Relaxed structures: Ti2Nb4N3

In Ti2Nb4N3, one Nb atom in 12 (site 3 of 3) was replaced by Sb, Hf or W. All runs used one cell of 27 atoms, in which the atoms and the lattice relaxed.

Sb substituting for Nb (site 3 of 3) in Ti2Nb4N3 (Cm), 1 in 12, relaxed in r2SCAN:
27
Lattice="-2.6449 -4.5121 -4.8294 -2.6412 4.628 -4.9404 5.3346 0.062 -4.9101" pbc="T T T"
Nb -0.855 -1.408 -11.06
Nb 1.844 0.146 -11.023
Nb -0.833 1.674 -11.049
Nb 1.818 3.189 -11.04
Nb -3.499 0.136 -10.928
Sb 1.858 -2.903 -10.813
N 0.064 0.107 -9.817
N -5.153 -0.089 -9.55
Ti 0.911 -1.46 -8.565
Nb -1.728 0.146 -8.643
Ti 0.842 1.653 -8.638
N -2.524 -1.301 -7.452
N 2.443 1.559 -7.518
N 2.661 -1.431 -7.372
N -2.636 1.634 -7.4
N -0.018 3.138 -7.42
N 0.001 -2.957 -7.334
Nb -0.845 -1.435 -6.095
Nb 1.801 0.079 -6.062
Nb -0.856 1.611 -6.131
N 0.029 0.082 -4.834
Nb 3.534 0.03 -3.696
Nb -1.784 0.07 -3.676
Ti 0.876 1.607 -3.663
Ti -1.747 -2.998 -3.59
Ti 0.876 -1.469 -3.637
Ti -1.736 3.02 -3.599

Hf substituting for Nb (site 3 of 3) in Ti2Nb4N3 (Cm), 1 in 12, relaxed in r2SCAN:
27
Lattice="-2.6054 -4.5422 -4.8633 -2.6061 4.5566 -4.8765 5.3462 0.0066 -4.942" pbc="T T T"
Hf 1.891 -3.008 -11.024
Nb -0.779 -1.509 -11.005
Nb 1.883 0.031 -10.982
Nb -0.769 1.544 -11.005
Nb 1.875 3.022 -11.025
Nb -3.4 0.015 -10.927
N -5.172 -0.011 -9.671
N 0.108 0.021 -9.737
Nb -1.706 0.016 -8.572
Ti 0.952 1.548 -8.56
Ti 0.945 -1.51 -8.545
N 0.056 -3.026 -7.38
N -2.587 -1.493 -7.37
N 2.701 -1.514 -7.406
N -2.597 1.536 -7.37
N 2.681 1.523 -7.419
N 0.045 3.042 -7.394
Nb -0.797 -1.514 -6.12
Nb 1.837 0 -6.091
Nb -0.815 1.537 -6.115
N 0.062 0.01 -4.844
Ti 0.901 -1.51 -3.658
Nb -1.769 -0.004 -3.696
Nb 3.55 -0.002 -3.729
Ti 0.92 1.54 -3.683
Ti -1.736 -3.019 -3.631
Ti -1.741 3.022 -3.644

W substituting for Nb (site 3 of 3) in Ti2Nb4N3 (Cm), 1 in 12, relaxed in r2SCAN:
27
Lattice="-2.5844 -4.537 -4.8614 -2.5857 4.5232 -4.8477 5.3096 -0.0081 -4.9295" pbc="T T T"
W 1.873 -3.034 -11
Nb -0.748 -1.541 -10.973
Nb 1.878 -0.033 -10.953
Nb -0.762 1.508 -10.967
Nb 1.872 3.001 -10.999
Nb -3.395 -0.013 -10.913
N 2.732 -4.515 -9.771
N 0.119 -0.018 -9.713
Ti 0.959 -1.547 -8.555
Nb -1.691 -0.018 -8.547
Ti 0.953 1.507 -8.536
N 0.051 -3.021 -7.367
N 2.682 -1.519 -7.392
N 2.712 1.509 -7.371
N 0.059 3.007 -7.353
N -2.597 -1.546 -7.324
N -2.583 1.495 -7.329
Nb -0.825 -1.54 -6.077
Nb 1.842 0.001 -6.065
Nb -0.807 1.515 -6.084
N 0.076 -0.011 -4.837
Ti 0.91 -1.542 -3.665
Nb -1.715 0.006 -3.651
Nb 3.524 0.002 -3.723
Ti -1.733 -3 -3.649
Ti 0.888 1.511 -3.639
Ti -1.733 3.008 -3.64
